Relaxed structures: Mg2Ge

In Mg2Ge, every Mg atom was replaced by Sr or Ba. Each began in the structure of Mg2Ge, and the atoms and the lattice relaxed within its symmetry.

Mg2Ge (Fm-3m), relaxed in r2SCANh (VASP):
{"group": "Fm-3m", "cell": {"a": 6.349}, "sites": [["Ge", "4a", 0, 0, 0], ["Mg", "8c", 0.25, 0.25, 0.25]]}

Sr2Ge (Fm-3m), relaxed in LDA (Quantum ESPRESSO):
{"group": "Fm-3m", "cell": {"a": 7.464}, "sites": [["Ge", "4a", 0, 0, 0], ["Sr", "8c", 0.25, 0.25, 0.25]]}

Sr2Ge (Fm-3m), relaxed in HSE06 (VASP):
{"group": "Fm-3m", "cell": {"a": 7.674}, "sites": [["Ge", "4a", 0, 0, 0], ["Sr", "8c", 0.25, 0.25, 0.25]]}

Ba2Ge (Fm-3m), relaxed in PBEsol (VASP):
{"group": "Fm-3m", "cell": {"a": 7.857}, "sites": [["Ba", "8c", 0.25, 0.25, 0.25], ["Ge", "4a", 0, 0, 0]]}

Ba2Ge (Fm-3m), relaxed in SCAN (GPAW):
{"group": "Fm-3m", "cell": {"a": 8.035}, "sites": [["Ba", "8c", 0.25, 0.25, 0.25], ["Ge", "4a", 0, 0, 0]]}

Ba2Ge (Fm-3m), relaxed in r2SCANh (VASP):
{"group": "Fm-3m", "cell": {"a": 8.019}, "sites": [["Ba", "8c", 0.25, 0.25, 0.25], ["Ge", "4a", 0, 0, 0]]}

Ba2Ge (Fm-3m), relaxed in HSE06 (VASP):
{"group": "Fm-3m", "cell": {"a": 8.027}, "sites": [["Ba", "8c", 0.25, 0.25, 0.25], ["Ge", "4a", 0, 0, 0]]}
